Computed properties of MgFePdPt (Pmmm)

MgFePdPt was modelled from MgFePt2 (Pmmm) by making a 1 + 1 superlattice of Pt and Pd (100) planes ({100} on the underlying tetragonal axes).

PBEsol: plane-wave DFT (VASP), gave the structure
PET-OMat-S: machine-learned potential, relaxed for itself

Computing times, on virtual CPUs of a shared AMD EPYC server
Method | k-points | One run
PBEsol (VASP) | 11×7×7 | not given
TPSS (Quantum ESPRESSO) | 11×7×7 | 15 min on 16 CPUs
MS-PBEl (VASP) | 11×7×7 | not given
PET-OMat-S | n/a | under 1 s on 1 CPU
PBEsol+DMFT (w2dynamics) | 10×6×6 | not given
One run is the wall time to compute the 8-atom cell from scratch, at fixed geometry with those k-points, plus any analysis of its bands, orbitals and charges, which differs between methods. DMFT's k-points and times are for primitive cells, which can have fewer atoms, and one run covers its bands and all the iterations of its loop.

The anisotropy is the energy with the spins across an axis, as a mean over such directions, less that with them along it. Here that axis is the orthorhombic axis of 5.74 Å. It is the spin-orbit part alone, with no dipolar or shape energy, for a perfectly ordered crystal at 0 K, from the magnetic force theorem on a finer k-mesh than the one listed (in the first method, 18×12×11). In tests on 17 metals, PBEsol gave the measured sign for 16, but came within a factor of two for only 10. Bulk MgFePdPt (1 + 1 superlattice) was computed with parallel spins. At its relaxed geometry under PBEsol, one antiparallel start ends about 105 meV per magnetic atom higher, and no other order was tried.

data_MgFePdPt
_symmetry_space_group_name_H-M 'Pmmm'
_symmetry_Int_Tables_number 47
_cell_length_a 3.555
_cell_length_b 5.645
_cell_length_c 5.741
_cell_angle_alpha 90
_cell_angle_beta 90
_cell_angle_gamma 90
loop_
_atom_site_label
_atom_site_fract_x
_atom_site_fract_y
_atom_site_fract_z
Mg1 0 0.2493 0
Fe1 0 0.2472 0.5
Pd1 0.5 0.5 0.2616
Pt1 0.5 0 0.2611

Method | Formation energy (eV/atom) | Spin moment per atom (μB) | Volume per atom (Å³) | Magnetocrystalline anisotropy (positive for an easy axis), in meV/atom
PBEsol | −0.378 | 0.87 | 14.40 | 0.106
PET-OMat-S | −0.417 | n/a | 15.01 | n/a

It has no band gap in PBEsol. With levels on about a quarter more k-points along each axis than its usual fine mesh, PBEsol gives a magnetocrystalline anisotropy (positive for an easy axis) of 0.093 meV/atom. LDA in the program GPAW has no result, as it didn't converge within the allowed steps. OFR2 in the program VASP has no result, as it failed a test of convergence. Dynamical mean-field theory (PBEsol+DMFT in w2dynamics; U = 6.6 eV and J = 0.82 eV on Fe d; U = 5.1 eV and J = 0.7 eV on Pd d) describes the paramagnet at 600 K. Such results depend on U and J. The paramagnet is a metal whose carriers scatter strongly off the large moments of Fe, so no mass enhancement is given. It has unscreened d moments of up to 2.8 μB.

At 0 K, PET-OMat-S finds it unstable, with imaginary vibration in a supercell of 64 atoms (down to 29i cm⁻¹).